Relaxed structures: TaS2

Hydrostatic pressure was applied to TaS2. The atoms and the lattice relaxed at each pressure.

TaS2 (P-3m1), at 2 GPa, relaxed in PBE+D3(BJ) (VASP):
{"group": "P-3m1", "cell": {"a": 3.303, "c": 5.651}, "sites": [["S", "2d", "1/3", "2/3", 0.2744], ["Ta", "1a", 0, 0, 0]]}

TaS2 (P-3m1), at 2 GPa, relaxed in LDA (Quantum ESPRESSO):
{"group": "P-3m1", "cell": {"a": 3.27, "c": 5.584}, "sites": [["S", "2d", "1/3", "2/3", 0.2762], ["Ta", "1a", 0, 0, 0]]}

TaS2 (P-3m1), at 2 GPa, relaxed in r2SCAN+rVV10 (VASP):
{"group": "P-3m1", "cell": {"a": 3.347, "c": 5.776}, "sites": [["S", "2d", "1/3", "2/3", 0.2638], ["Ta", "1a", 0, 0, 0]]}

TaS2 (P-3m1), at 4 GPa, relaxed in PBE+D3(BJ) (VASP):
{"group": "P-3m1", "cell": {"a": 3.282, "c": 5.561}, "sites": [["S", "2d", "1/3", "2/3", 0.2795], ["Ta", "1a", 0, 0, 0]]}

TaS2 (P-3m1), at 4 GPa, relaxed in LDA (Quantum ESPRESSO):
{"group": "P-3m1", "cell": {"a": 3.251, "c": 5.5}, "sites": [["S", "2d", "1/3", "2/3", 0.2811], ["Ta", "1a", 0, 0, 0]]}

TaS2 (P-3m1), at 4 GPa, relaxed in r2SCAN+rVV10 (VASP):
{"group": "P-3m1", "cell": {"a": 3.327, "c": 5.668}, "sites": [["S", "2d", "1/3", "2/3", 0.2694], ["Ta", "1a", 0, 0, 0]]}

TaS2 (P-3m1), at 8 GPa, relaxed in PBE+D3(BJ) (VASP):
{"group": "P-3m1", "cell": {"a": 3.245, "c": 5.436}, "sites": [["S", "2d", "1/3", "2/3", 0.287], ["Ta", "1a", 0, 0, 0]]}

TaS2 (P-3m1), at 8 GPa, relaxed in LDA (Quantum ESPRESSO):
{"group": "P-3m1", "cell": {"a": 3.217, "c": 5.384}, "sites": [["S", "2d", "1/3", "2/3", 0.2882], ["Ta", "1a", 0, 0, 0]]}

TaS2 (P-3m1), at 8 GPa, relaxed in r2SCAN+rVV10 (VASP):
{"group": "P-3m1", "cell": {"a": 3.29, "c": 5.524}, "sites": [["S", "2d", "1/3", "2/3", 0.2775], ["Ta", "1a", 0, 0, 0]]}
